Computed properties of Sc3BiTe2 (I4/mmm)

The starting structure is a calculated one from the Alexandria database (agm003429676).

The geometry is from r2SCAN (our DFT code, 500 eV cutoff) under symmetry constraints. Single-point runs followed with the hybrid HSE06 (our DFT code). Values from PBEsol (our DFT code) follow a separate relaxation.

Computing times, on virtual CPUs of a shared AMD EPYC server
Method | k-points | One run
r2SCAN (our DFT code) | 9×9×9 | 62 s on 1 CPU
r2SCAN (VASP) | 9×9×9 | not given
PBEsol (our DFT code) | 9×9×9 | 35 s on 1 CPU
TM (VASP) | 9×9×9 | not given
r2SCAN+D3(BJ)-ATM (our DFT code) | 9×9×9 | 59 s on 1 CPU
HSE06 (our DFT code) | 9×9×9 | 30 s on 16 CPUs
HSEsol (our DFT code) | 9×9×9 | 66 s on 16 CPUs
One run is the wall time to compute the 6-atom cell from scratch, at fixed geometry with those k-points, plus any analysis of its bands, orbitals and charges, which differs between methods.

HSE06 tends to make a metal's bands too wide and its moments too large, so a GGA is often nearer to measurement. The density of states is a broadened average over interpolated bands, and can be 20% or more from the value at the Fermi level itself.

The crystal is tetragonal (I4/mmm). Its primitive cell in JSON:
{"lattice_angstrom": [[0.0, -4.1924, 0.0], [-4.1924, 0.0, 0.0], [2.0962, -2.0962, -8.8928]], "species": ["Sc", "Sc", "Sc", "Te", "Te", "Bi"], "fractional": [[0.5, 0.5, 0.0], [0.1665, 0.8335, 0.667], [0.8335, 0.1665, 0.333], [0.3327, 0.6673, 0.3346], [0.6673, 0.3327, 0.6654], [0.0, 0.0, 0.0]]}

Formation energy (eV/atom): r2SCAN gives −1.152, PBEsol gives −1.028
Volume per atom (Å³): r2SCAN gives 26.05, PBEsol gives 25.01
Bulk modulus (GPa): PBEsol gives 68
Density of states at E_F (states/eV per atom): r2SCAN gives 0.64, HSE06 gives 0.50, PBEsol gives 0.61
Shear modulus (GPa): PBEsol gives 34
Debye temperature from elasticity (K): PBEsol gives 257

It has no band gap in r2SCAN, and the states at the Fermi level are mainly Sc d. It has none in HSE06 or HSEsol either.

At 0 K, PBEsol finds no imaginary vibration at the zone centre.